Relaxed structures: Co3O4

In Co3O4, one Co atom in 12 (6-fold site) was replaced by Ni or In. All runs used one cell of 28 atoms, in which the atoms and the lattice relaxed.

Co3O4 (I41/amd), spin-polarized, relaxed in PBEsol (VASP):
{"group": "I4_1/amd", "origin": 2, "cell": {"a": 5.643, "c": 7.984}, "sites": [["Co", "4b", 0, 0.25, 0.375], ["Co", "8c", 0, 0, 0], ["O", "16h", 0, 0.0246, 0.7624]]}

Ni substituting for Co (6-fold site) in Co3O4 (I41/amd), 1 in 12, spin-polarized, relaxed in PBEsol (VASP):
{"group": "P2/m", "cell": {"a": 5.646, "b": 5.65, "c": 7.991, "beta": 90.01}, "sites": [["Co", "1a", 0, 0, 0], ["Co", "1d", 0.5, 0, 0], ["Co", "1h", 0.5, 0.5, 0.5], ["Co", "2m", 0.2515, 0, 0.623], ["Co", "2n", 0.2472, 0.5, 0.8758], ["Co", "4o", 0.2513, 0.2493, 0.2493], ["Ni", "1f", 0, 0.5, 0.5], ["O", "2m", 0.0245, 0, 0.238], ["O", "2m", 0.4763, 0, 0.2374], ["O", "2n", 0.0267, 0.5, 0.2571], ["O", "2n", 0.477, 0.5, 0.262], ["O", "4o", 0.2501, 0.2252, 0.0124], ["O", "4o", 0.2557, 0.2701, 0.487]]}

In substituting for Co (6-fold site) in Co3O4 (I41/amd), 1 in 12, spin-polarized, relaxed in PBEsol (VASP):
{"group": "P2/m", "cell": {"a": 5.769, "b": 5.685, "c": 8.074, "beta": 91.16}, "sites": [["Co", "1b", 0, 0.5, 0], ["Co", "1c", 0, 0, 0.5], ["Co", "1g", 0.5, 0, 0.5], ["Co", "2m", 0.2551, 0, 0.8686], ["Co", "2n", 0.2476, 0.5, 0.6214], ["Co", "4o", 0.2397, 0.2467, 0.2563], ["In", "1e", 0.5, 0.5, 0], ["O", "2m", 0.02, 0, 0.2664], ["O", "2m", 0.4679, 0, 0.2644], ["O", "2n", 0.0184, 0.5, 0.2395], ["O", "2n", 0.4605, 0.5, 0.263], ["O", "4o", 0.2249, 0.2565, 0.0189], ["O", "4o", 0.2477, 0.2215, 0.49]]}
